Relaxed structures: La2ZnIn

In La2ZnIn, every In atom was replaced by Ga, Cd or Sn. Each began in the structure of La2ZnIn, and the atoms and the lattice relaxed within its symmetry.

La2ZnIn (Pmm2), relaxed in PBEsol (our DFT code):
{"group": "Pmm2", "cell": {"a": 3.836, "b": 5.066, "c": 5.462}, "sites": [["In", "1d", 0.5, 0.5, 0.903], ["La", "1a", 0, 0, 0.0436], ["La", "1b", 0, 0.5, 0.4249], ["Zn", "1c", 0.5, 0, 0.5617]]}

La2ZnIn (Pmm2), relaxed in SOGGA (VASP):
{"group": "Pmm2", "cell": {"a": 3.805, "b": 5.034, "c": 5.451}, "sites": [["In", "1d", 0.5, 0.5, 0.8999], ["La", "1a", 0, 0, 0.0465], ["La", "1b", 0, 0.5, 0.4219], ["Zn", "1c", 0.5, 0, 0.565]]}

La2ZnIn (Pmm2), relaxed in r2SCAN+rVV10 (our DFT code):
{"group": "Pmm2", "cell": {"a": 3.905, "b": 5.1, "c": 5.508}, "sites": [["In", "1d", 0.5, 0.5, 0.9029], ["La", "1a", 0, 0, 0.041], ["La", "1b", 0, 0.5, 0.4265], ["Zn", "1c", 0.5, 0, 0.5628]]}

La2ZnIn (Pmm2), relaxed in HSE06 (our DFT code):
{"group": "Pmm2", "cell": {"a": 3.898, "b": 5.438, "c": 5.511}, "sites": [["In", "1d", 0.5, 0.5, 0.9537], ["La", "1a", 0, 0, 0.0027], ["La", "1b", 0, 0.5, 0.4637], ["Zn", "1c", 0.5, 0, 0.5132]]}

La2ZnGa (Pmm2), relaxed in PBEsol (our DFT code):
{"group": "Pmm2", "cell": {"a": 3.74, "b": 4.927, "c": 5.303}, "sites": [["Ga", "1d", 0.5, 0.5, 0.9068], ["La", "1a", 0, 0, 0.0347], ["La", "1b", 0, 0.5, 0.4299], ["Zn", "1c", 0.5, 0, 0.5618]]}

La2ZnGa (Pmm2), relaxed in SOGGA (VASP):
{"group": "Pmm2", "cell": {"a": 3.714, "b": 4.886, "c": 5.289}, "sites": [["Ga", "1d", 0.5, 0.5, 0.903], ["La", "1a", 0, 0, 0.0378], ["La", "1b", 0, 0.5, 0.4266], ["Zn", "1c", 0.5, 0, 0.5659]]}

La2ZnGa (Pmm2), relaxed in r2SCAN+rVV10 (our DFT code):
{"group": "Pmm2", "cell": {"a": 3.81, "b": 4.945, "c": 5.355}, "sites": [["Ga", "1d", 0.5, 0.5, 0.9047], ["La", "1a", 0, 0, 0.0338], ["La", "1b", 0, 0.5, 0.4304], ["Zn", "1c", 0.5, 0, 0.5644]]}

La2ZnGa (Pmm2), relaxed in HSE06 (our DFT code):
{"group": "Pmm2", "cell": {"a": 3.779, "b": 5.314, "c": 5.354}, "sites": [["Ga", "1d", 0.5, 0.5, 0.9612], ["La", "1a", 0, 0, 0.997], ["La", "1b", 0, 0.5, 0.4686], ["Zn", "1c", 0.5, 0, 0.5064]]}

La2ZnCd (Pmm2), relaxed in PBEsol (our DFT code):
{"group": "Pmm2", "cell": {"a": 3.651, "b": 5.158, "c": 5.521}, "sites": [["Cd", "1d", 0.5, 0.5, 0.9046], ["La", "1a", 0, 0, 0.0424], ["La", "1b", 0, 0.5, 0.428], ["Zn", "1c", 0.5, 0, 0.5582]]}

La2ZnCd (Pmm2), relaxed in SOGGA (VASP):
{"group": "Pmm2", "cell": {"a": 3.611, "b": 5.11, "c": 5.519}, "sites": [["Cd", "1d", 0.5, 0.5, 0.8988], ["La", "1a", 0, 0, 0.0476], ["La", "1b", 0, 0.5, 0.4228], ["Zn", "1c", 0.5, 0, 0.564]]}

La2ZnCd (Pmm2), relaxed in r2SCAN+rVV10 (our DFT code):
{"group": "Pmm2", "cell": {"a": 3.731, "b": 5.175, "c": 5.562}, "sites": [["Cd", "1d", 0.5, 0.5, 0.9041], ["La", "1a", 0, 0, 0.0409], ["La", "1b", 0, 0.5, 0.4293], ["Zn", "1c", 0.5, 0, 0.5591]]}

La2ZnSn (Pmm2), unstable to distortion according to a learned potential, relaxed in PBEsol (our DFT code) (doubtful: two programs disagree under PBEsol):
{"group": "Pmm2", "cell": {"a": 4.106, "b": 5.177, "c": 5.18}, "sites": [["La", "1a", 0, 0, 0.98], ["La", "1b", 0, 0.5, 0.4864], ["Sn", "1d", 0.5, 0.5, 0.988], ["Zn", "1c", 0.5, 0, 0.4788]]}

La2ZnSn (Pmm2), unstable to distortion according to a learned potential, relaxed in SOGGA (VASP) (doubtful: it relaxed to a cell whose proportions differ from the given one's by over 8%):
{"group": "Pmm2", "cell": {"a": 4.157, "b": 4.864, "c": 5.171}, "sites": [["La", "1a", 0, 0, 0.9348], ["La", "1b", 0, 0.5, 0.5316], ["Sn", "1d", 0.5, 0.5, 0.0494], ["Zn", "1c", 0.5, 0, 0.4174]]}

La2ZnSn (Pmm2), unstable to distortion according to a learned potential, relaxed in r2SCAN+rVV10 (our DFT code):
{"group": "Pmm2", "cell": {"a": 4.145, "b": 5.234, "c": 5.239}, "sites": [["La", "1a", 0, 0, 0.9831], ["La", "1b", 0, 0.5, 0.4835], ["Sn", "1d", 0.5, 0.5, 0.9837], ["Zn", "1c", 0.5, 0, 0.483]]}

La2ZnSn (Pmm2), unstable to distortion according to a learned potential, relaxed in HSE06 (our DFT code):
{"group": "Pmm2", "cell": {"a": 4.19, "b": 5.239, "c": 5.262}, "sites": [["La", "1a", 0, 0, 0.9956], ["La", "1b", 0, 0.5, 0.472], ["Sn", "1d", 0.5, 0.5, 0.9656], ["Zn", "1c", 0.5, 0, 0.5]]}

La2ZnCd (Pmm2), held on the lattice of La2ZnIn, relaxed in r2SCAN (our DFT code):
{"group": "Pmm2", "cell": {"a": 3.922, "b": 5.18, "c": 5.538}, "sites": [["Cd", "1d", 0.5, 0.5, 0.9166], ["La", "1a", 0, 0, 0.0245], ["La", "1b", 0, 0.5, 0.4437], ["Zn", "1c", 0.5, 0, 0.5486]]}

La2ZnCd (Pmm2), held on the lattice of La2ZnIn, relaxed in PBEsol (our DFT code):
{"group": "Pmm2", "cell": {"a": 3.836, "b": 5.067, "c": 5.461}, "sites": [["Cd", "1d", 0.5, 0.5, 0.9075], ["La", "1a", 0, 0, 0.0369], ["La", "1b", 0, 0.5, 0.433], ["Zn", "1c", 0.5, 0, 0.556]]}

La2ZnCd (Pmm2), held on the lattice of La2ZnIn, relaxed in SOGGA (VASP):
{"group": "Pmm2", "cell": {"a": 3.804, "b": 5.034, "c": 5.451}, "sites": [["Cd", "1d", 0.5, 0.5, 0.9028], ["La", "1a", 0, 0, 0.0413], ["La", "1b", 0, 0.5, 0.4285], ["Zn", "1c", 0.5, 0, 0.5608]]}

La2ZnCd (Pmm2), held on the lattice of La2ZnIn, relaxed in r2SCAN+rVV10 (our DFT code):
{"group": "Pmm2", "cell": {"a": 3.906, "b": 5.097, "c": 5.509}, "sites": [["Cd", "1d", 0.5, 0.5, 0.9069], ["La", "1a", 0, 0, 0.0346], ["La", "1b", 0, 0.5, 0.4346], ["Zn", "1c", 0.5, 0, 0.5572]]}

La2ZnCd (Pmm2), held on the lattice of La2ZnIn, relaxed in HSE06 (our DFT code):
{"group": "Pmm2", "cell": {"a": 3.898, "b": 5.44, "c": 5.509}, "sites": [["Cd", "1d", 0.5, 0.5, 0.9771], ["La", "1a", 0, 0, 0.9865], ["La", "1b", 0, 0.5, 0.48], ["Zn", "1c", 0.5, 0, 0.4896]]}
